Relaxed structures: Au5Ag4In6

In Au5Ag4In6, one In atom in 18 (site 1 of 6) was replaced by Zn or Ge. All runs used one cell of 45 atoms, in which the atoms and the lattice relaxed.

Au5Ag4In6 (Cm), relaxed in HISS:
{"group": "Cm", "cell": {"a": 7.851, "b": 4.544, "c": 19.215, "beta": 98.38}, "sites": [["Ag", "2a", 0.1507, 0, 0.4528], ["Ag", "2a", 0.3534, 0, 0.052], ["Ag", "2a", 0.4465, 0, 0.3495], ["Ag", "2a", 0.4527, 0.5, 0.8511], ["Au", "2a", 0.0008, 0, 0.9979], ["Au", "2a", 0.1002, 0.5, 0.7978], ["Au", "2a", 0.1977, 0, 0.6032], ["Au", "2a", 0.2983, 0.5, 0.4004], ["Au", "2a", 0.4028, 0, 0.2003], ["In", "2a", 0.048, 0.5, 0.6499], ["In", "2a", 0.0492, 0, 0.144], ["In", "2a", 0.1494, 0.5, 0.946], ["In", "2a", 0.2511, 0, 0.7546], ["In", "2a", 0.256, 0.5, 0.2559], ["In", "2a", 0.3433, 0.5, 0.5445]]}

Zn substituting for In (site 1 of 6) in Au5Ag4In6 (Cm), 1 in 18, relaxed in PBEsol:
45
Lattice="0.0065 -7.6974 -0.0123 6.6693 3.8431 -0.0123 -2.2773 1.3148 19.0645" pbc="T T T"
Ag 0.101 -5.073 0.976
Ag 2.12 -1.224 0.985
Ag 4.444 2.449 0.976
In 2.24 -3.833 2.642
In 4.439 -0.023 2.642
In -0.029 0.017 2.652
Au 0.001 -5.125 3.79
Au 2.21 -1.276 3.798
Au 4.438 2.562 3.79
In -0.008 -2.562 4.915
In 4.441 -2.564 4.903
In 2.215 1.288 4.915
Ag -0.021 -5.118 6.623
Ag 2.201 -1.27 6.631
Ag 4.421 2.577 6.623
Au -0.025 -2.552 7.623
Au 4.426 -2.555 7.611
Au 2.197 1.298 7.623
Ag 2.201 -3.834 8.623
Ag -0.024 0.014 8.636
Ag 4.421 0.011 8.623
In -0.033 -2.544 10.329
In 4.414 -2.548 10.316
In 2.186 1.301 10.329
Au 2.191 -3.831 11.471
Au -0.038 0.022 11.484
Au 4.413 0.018 11.471
In 2.189 -1.264 12.447
In -0.032 -5.11 12.454
In 4.41 2.583 12.454
In 2.195 -3.834 14.38
In -0.033 0.019 14.392
In 4.418 0.016 14.38
Au -0.027 -5.114 15.273
Au 2.194 -1.266 15.269
Au 4.415 2.58 15.273
Ag 4.402 -2.542 16.241
Ag -0.014 -2.537 16.255
Ag 2.19 1.281 16.255
Zn 2.177 -1.257 17.896
In -0.044 -5.1 18.067
In 4.395 2.588 18.067
Au 4.257 -2.458 18.949
Au 0.09 -2.45 18.965
Au 2.167 1.147 18.965

Zn substituting for In (site 1 of 6) in Au5Ag4In6 (Cm), 1 in 18, relaxed in r2SCAN:
45
Lattice="-0.0003 -7.789 -0.0191 6.7454 3.8948 -0.0191 -2.3297 1.3451 19.1267" pbc="T T T"
Ag 0.085 -5.144 0.96
Ag 2.157 -1.246 0.968
Ag 4.497 2.498 0.96
In 2.255 -3.875 2.664
In -0.032 0.019 2.679
In 4.483 -0.015 2.664
Au -0.004 -5.184 3.796
Au 2.232 -1.289 3.803
Au 4.488 2.596 3.796
In -0.008 -2.593 4.916
In 4.49 -2.592 4.897
In 2.242 1.304 4.916
Ag -0.04 -5.17 6.65
Ag 2.208 -1.275 6.655
Ag 4.458 2.62 6.65
Au -0.037 -2.576 7.648
Au 4.461 -2.575 7.629
Au 2.212 1.32 7.648
Ag 2.215 -3.875 8.642
Ag 4.463 0.019 8.642
Ag -0.031 0.018 8.66
In -0.065 -2.56 10.379
In 4.434 -2.56 10.358
In 2.185 1.336 10.379
Au 2.188 -3.857 11.509
Au -0.059 0.034 11.528
Au 4.434 0.034 11.509
In -0.058 -5.16 12.46
In 2.191 -1.265 12.467
In 4.44 2.63 12.46
In 2.192 -3.857 14.419
In -0.053 0.031 14.439
In 4.437 0.031 14.419
Au -0.053 -5.162 15.288
Au 2.194 -1.267 15.32
Au 4.444 2.626 15.288
Ag -0.039 -2.56 16.293
Ag 4.437 -2.561 16.27
Ag 2.197 1.314 16.293
Zn 2.164 -1.249 17.978
In -0.081 -5.143 18.103
In 4.413 2.642 18.103
Au 0.043 -2.471 19.026
Au 4.284 -2.473 19.001
Au 2.162 1.198 19.026

Zn substituting for In (site 1 of 6) in Au5Ag4In6 (Cm), 1 in 18, relaxed in HSE06:
45
Lattice="0.0033 -7.8222 -0.0192 6.7759 3.9082 -0.0192 -2.3414 1.3518 19.2387" pbc="T T T"
Ag 0.076 -5.171 0.972
Ag 2.179 -1.258 0.98
Ag 4.516 2.519 0.972
In 2.272 -3.892 2.681
In -0.033 0.019 2.697
In 4.507 -0.022 2.681
Au 0.002 -5.206 3.82
Au 2.244 -1.295 3.826
Au 4.51 2.602 3.82
In 4.513 -2.606 4.936
In -0.006 -2.605 4.953
In 2.253 1.307 4.953
Ag -0.035 -5.195 6.68
Ag 2.223 -1.284 6.684
Ag 4.482 2.627 6.68
Au -0.034 -2.589 7.704
Au 4.484 -2.589 7.687
Au 2.225 1.324 7.704
Ag 2.226 -3.893 8.721
Ag -0.031 0.018 8.737
Ag 4.484 0.019 8.721
In 4.457 -2.573 10.434
In -0.065 -2.572 10.454
In 2.195 1.342 10.454
Au 2.199 -3.876 11.589
Au -0.061 0.035 11.606
Au 4.456 0.033 11.589
In -0.057 -5.182 12.528
In 2.2 -1.27 12.523
In 4.459 2.64 12.528
In 2.203 -3.876 14.495
In -0.056 0.033 14.515
In 4.458 0.031 14.495
Au -0.053 -5.182 15.361
Au 2.203 -1.272 15.376
Au 4.461 2.637 15.361
Ag -0.041 -2.568 16.376
Ag 4.453 -2.571 16.354
Ag 2.203 1.32 16.376
Zn 2.177 -1.257 18.067
In -0.077 -5.166 18.188
In 4.435 2.65 18.188
Au 0.026 -2.493 19.135
Au 4.325 -2.497 19.111
Au 2.172 1.224 19.135

Ge substituting for In (site 1 of 6) in Au5Ag4In6 (Cm), 1 in 18, relaxed in PBEsol:
45
Lattice="0.0047 -7.7384 0.0066 6.704 3.8651 0.0066 -2.2085 1.2751 18.8602" pbc="T T T"
Ag 0.193 -5.059 0.96
Ag 2.063 -1.191 0.954
Ag 4.477 2.362 0.96
In 2.266 -3.863 2.641
In -0.015 0.009 2.635
In 4.478 -0.031 2.641
Au 0.002 -5.162 3.764
Au 2.245 -1.296 3.755
Au 4.472 2.579 3.764
In 0.004 -2.576 4.849
In 2.233 1.285 4.849
In 4.474 -2.583 4.861
Ag 0.013 -5.171 6.596
Ag 2.242 -1.294 6.587
Ag 4.484 2.574 6.596
Au 0.01 -2.588 7.554
Au 4.474 -2.583 7.563
Au 2.246 1.285 7.554
Ag 2.241 -3.874 8.541
Ag 0.005 -0.003 8.523
Ag 4.475 -0.004 8.541
In 0.016 -2.595 10.254
In 4.492 -2.594 10.261
In 2.255 1.284 10.254
Au 2.254 -3.869 11.386
Au 0.025 -0.015 11.37
Au 4.477 -0.018 11.386
In 0.018 -5.168 12.309
In 4.484 2.569 12.309
In 2.248 -1.298 12.371
In 2.259 -3.871 14.27
In 0.026 -0.015 14.259
In 4.482 -0.021 14.27
Au 0.022 -5.17 15.113
Au 4.488 2.566 15.113
Au 2.25 -1.299 15.211
Ag -0.019 -2.609 16.054
Ag 4.518 -2.608 16.053
Ag 2.25 1.32 16.054
Ge 2.279 -1.316 17.798
In 0.045 -5.185 17.932
In 4.513 2.554 17.932
Au 0.245 -2.487 18.765
Au 4.31 -2.488 18.769
Au 2.276 1.031 18.765

Ge substituting for In (site 1 of 6) in Au5Ag4In6 (Cm), 1 in 18, relaxed in r2SCAN:
45
Lattice="-0.001 -7.8439 0.0018 6.7925 3.9228 0.0018 -2.2558 1.3024 18.8393" pbc="T T T"
Ag 0.202 -5.123 0.928
Ag 2.08 -1.201 0.926
Ag 4.537 2.386 0.928
In 2.289 -3.916 2.666
In -0.008 0.005 2.667
In 4.536 -0.025 2.666
Au 0.003 -5.235 3.749
Au 2.281 -1.317 3.745
Au 4.535 2.615 3.749
In 0.009 -2.616 4.812
In 4.541 -2.622 4.819
In 2.27 1.3 4.812
Ag -0.001 -5.236 6.602
Ag 2.258 -1.304 6.596
Ag 4.534 2.618 6.602
Au 0 -2.621 7.54
Au 4.525 -2.612 7.544
Au 2.27 1.311 7.54
Ag 2.264 -3.921 8.508
Ag 0.004 -0.002 8.492
Ag 4.528 0 8.508
In -0.007 -2.616 10.263
In 4.521 -2.61 10.266
In 2.262 1.314 10.263
Au 2.259 -3.905 11.378
Au 0.007 -0.004 11.362
Au 4.512 -0.003 11.378
In -0.004 -5.229 12.257
In 2.256 -1.303 12.341
In 4.526 2.618 12.257
In 2.266 -3.909 14.262
In 0.011 -0.006 14.252
In 4.518 -0.008 14.262
Au 0.001 -5.233 15.072
Au 4.532 2.615 15.072
Au 2.262 -1.306 15.203
Ag -0.04 -2.643 16.017
Ag 4.567 -2.637 16.015
Ag 2.268 1.356 16.017
Ge 2.284 -1.319 17.81
In 0.015 -5.24 17.914
In 4.545 2.607 17.914
Au 0.226 -2.504 18.751
Au 4.339 -2.505 18.755
Au 2.282 1.057 18.751

Ge substituting for In (site 1 of 6) in Au5Ag4In6 (Cm), 1 in 18, relaxed in HSE06:
45
Lattice="-0.0005 -7.8683 0.0022 6.8139 3.9346 0.0022 -2.2614 1.3056 18.9677" pbc="T T T"
Ag 0.213 -5.131 0.935
Ag 2.076 -1.199 0.935
Ag 4.55 2.381 0.935
In 2.301 -3.926 2.679
In -0.011 0.006 2.68
In 4.55 -0.029 2.679
Au 0.001 -5.253 3.768
Au 2.291 -1.323 3.765
Au 4.55 2.626 3.768
In 0.01 -2.624 4.848
In 2.278 1.304 4.848
In 4.556 -2.63 4.863
Ag 0 -5.255 6.626
Ag 2.267 -1.309 6.621
Ag 4.551 2.627 6.626
Au 0.001 -2.631 7.598
Au 4.54 -2.621 7.606
Au 2.279 1.315 7.598
Ag 2.271 -3.934 8.6
Ag 0.006 -0.003 8.582
Ag 4.543 0 8.6
In -0.005 -2.625 10.342
In 4.536 -2.619 10.348
In 2.271 1.317 10.342
Au 2.267 -3.921 11.471
Au 0.006 -0.004 11.454
Au 4.529 -0.003 11.471
In -0.003 -5.246 12.347
In 4.542 2.625 12.347
In 2.265 -1.308 12.422
In 0.006 -0.003 14.342
In 2.274 -3.928 14.353
In 4.539 -0.005 14.353
Au 0.002 -5.25 15.173
Au 4.548 2.623 15.173
Au 2.27 -1.31 15.277
Ag -0.032 -2.647 16.127
Ag 4.573 -2.64 16.127
Ag 2.277 1.351 16.127
Ge 2.294 -1.324 17.89
In 0.017 -5.257 18.024
In 4.562 2.614 18.024
Au 0.246 -2.502 18.876
Au 4.337 -2.504 18.881
Au 2.29 1.038 18.876

Ge substituting for In (site 1 of 6) in Au5Ag4In6 (Cm), 1 in 18, relaxed in HISS:
45
Lattice="0.0029 -7.9296 0.0099 6.8687 3.9623 0.0099 -2.2476 1.2977 18.4955" pbc="T T T"
Ag 2.099 -1.212 0.849
Ag 0.214 -5.164 0.865
Ag 4.579 2.396 0.865
In 2.353 -4.002 2.701
In 0.051 -0.03 2.705
In 4.642 -0.037 2.701
Au 0.052 -5.323 3.671
Au 2.363 -1.364 3.653
Au 4.636 2.616 3.671
In 0.064 -2.672 4.65
In 4.639 -2.679 4.672
In 2.346 1.28 4.65
Ag 0.025 -5.304 6.503
Ag 2.313 -1.336 6.484
Ag 4.606 2.631 6.503
Au 0.027 -2.656 7.385
Au 4.597 -2.654 7.4
Au 2.314 1.305 7.385
Ag 2.309 -3.981 8.336
Ag 0.018 -0.01 8.322
Ag 4.602 -0.009 8.336
In -0.005 -2.639 10.109
In 4.576 -2.642 10.123
In 2.283 1.324 10.109
Au 2.285 -3.946 11.199
Au 0.009 -0.005 11.185
Au 4.559 -0.006 11.199
In -0.005 -5.284 12
In 4.573 2.646 12
In 2.283 -1.318 12.11
In 0.014 -0.008 14.047
In 2.297 -3.961 14.062
In 4.579 -0.009 14.062
Au 0.004 -5.293 14.796
Au 4.585 2.643 14.796
Au 2.297 -1.326 14.94
Ag -0.035 -2.668 15.702
Ag 4.621 -2.668 15.728
Ag 2.293 1.364 15.702
Ge 2.346 -1.354 17.538
In 0.043 -5.312 17.637
In 4.622 2.619 17.637
Au 0.278 -2.546 18.441
Au 2.344 1.033 18.441
Au 4.406 -2.544 18.475
